Trigonal Ti2NbTa2Si5 from first principles

This crystal was modelled from Ti2HfTa2Si5 (R3m; itself made from Ti2NbTa2C5 by substitution) by replacing Hf by Nb.

Method
PBE: plane-wave DFT (VASP), gave the structure
PET-OMAD-S: machine-learned potential, relaxed for itself
r2SCAN+D3(BJ)-ATM: meta-GGA DFT (our DFT code), relaxed for itself

Computing times, on virtual CPUs of a shared Intel Xeon (Granite Rapids) server
Method | k-points | One run
PBE (VASP) | 10×10×10 | not given
r2SCAN+D3(BJ)-ATM (our DFT code) | 10×10×10 | 2.7 min on 2 CPUs
PET-OMAD-S | n/a | under 1 s on 1 CPU
One run is the wall time to compute the 10-atom cell from scratch, at fixed geometry with those k-points, plus any analysis of its bands, orbitals and charges, which differs between methods.

A machine-learned potential finds that this structure, once disturbed, distorts and gains at least 345 meV per atom. The density of states is a broadened average over interpolated bands, and can be 20% or more from the value at the Fermi level itself.

Structure
data_Ti2NbTa2Si5
_symmetry_space_group_name_H-M 'R3m'
_symmetry_Int_Tables_number 160
_cell_length_a 3.622
_cell_length_b 3.622
_cell_length_c 44.447
_cell_angle_alpha 90
_cell_angle_beta 90
_cell_angle_gamma 120
loop_
_atom_site_label
_atom_site_fract_x
_atom_site_fract_y
_atom_site_fract_z
Si1 0 0 0.3999
Si2 0 0 0.1997
Si3 0 0 0.7988
Si4 0 0 0.0012
Si5 0 0 0.6004
Ti1 0 0 0.0996
Ti2 0 0 0.7002
Nb1 0 0 0.3007
Ta1 0 0 0.9
Ta2 0 0 0.4995

Properties
Method | Formation energy (eV/atom) | Volume per atom (Å³) | Bulk modulus (GPa) | Density of states at E_F (states/eV per atom)
PBE | −0.247 | 16.83 | n/a | 0.58
PET-OMAD-S | −0.312 | 16.31 | 140 | n/a
r2SCAN+D3(BJ)-ATM | −0.273 | 16.54 | n/a | 0.51

It has no band gap in PBE.

Stability
At 0 K, PET-OMAD-S finds it unstable, with imaginary vibration in a supercell of 40 atoms (down to 100i cm⁻¹).